Cubic V3Sb7 from first principles

This crystal was derived from Mo3Sb7 (Im-3m) by replacing Mo by V.

Method
The geometry is from r2SCAN (VASP, 500 eV cutoff) under symmetry constraints. Single-point runs followed with revTPSS (VASP). Values from PBEsol (Quantum ESPRESSO) and the machine-learned potential SevenNet-0 follow a separate relaxation.

Computing times, on virtual CPUs of a shared Intel Xeon server
Method | k-points | One run
r2SCAN (VASP) | 5×5×5 | not given
PBEsol (Quantum ESPRESSO) | 5×5×5 | 2.6 min on 16 CPUs
revTPSS (VASP) | 5×5×5 | not given
SevenNet-0 | n/a | under 1 s on 1 CPU
One run is the wall time to compute the 20-atom cell from scratch, at fixed geometry with those k-points, plus any analysis of its bands, orbitals and charges, which differs between methods.

The density of states is a broadened average over interpolated bands, and can be 20% or more from the value at the Fermi level itself.

Structure
The crystal is cubic (Im-3m). Its primitive cell in extended XYZ format, in Å:
20
Lattice="2.7572 3.8992 6.7537 2.7572 -7.7985 0 2.7572 3.8992 -6.7537" pbc="T T T"
V 1.981 -1.401 2.427
V 1.981 -1.401 -2.427
V 3.533 -2.498 -4.327
V 3.533 4.996 0
V 1.981 2.802 0
V 3.533 -2.498 4.327
Sb 4.136 2.924 1.688
Sb 4.136 2.924 -1.688
Sb 4.136 -2.924 1.688
Sb 4.136 0 -3.377
Sb 4.136 0 3.377
Sb 4.136 -2.924 -1.688
Sb 2.689 0 0
Sb 0.896 1.268 -2.196
Sb 0.896 1.268 2.196
Sb 0.896 -2.535 0
Sb 1.861 2.632 4.558
Sb 1.861 -5.263 0
Sb 1.861 2.632 -4.558
Sb 5.583 0 0

Properties
Property | Method and value
Formation energy (eV/atom) | r2SCAN gives 0.022, PBEsol gives −0.032, SevenNet-0 gives −0.061
Volume per atom (Å³) | r2SCAN gives 21.78, PBEsol gives 21.15, SevenNet-0 gives 22.44
Bulk modulus (GPa) | SevenNet-0 gives 71
Density of states within 0.4 eV of E_F (states/eV per atom) | r2SCAN gives 0.78, PBEsol gives 0.91, revTPSS gives 0.85

It has no band gap in r2SCAN, and the states at the Fermi level are mainly V d and Sb p.

Stability
At 0 K, SevenNet-0 finds no imaginary vibration at the zone centre. In r2SCAN it is unstable against its elements.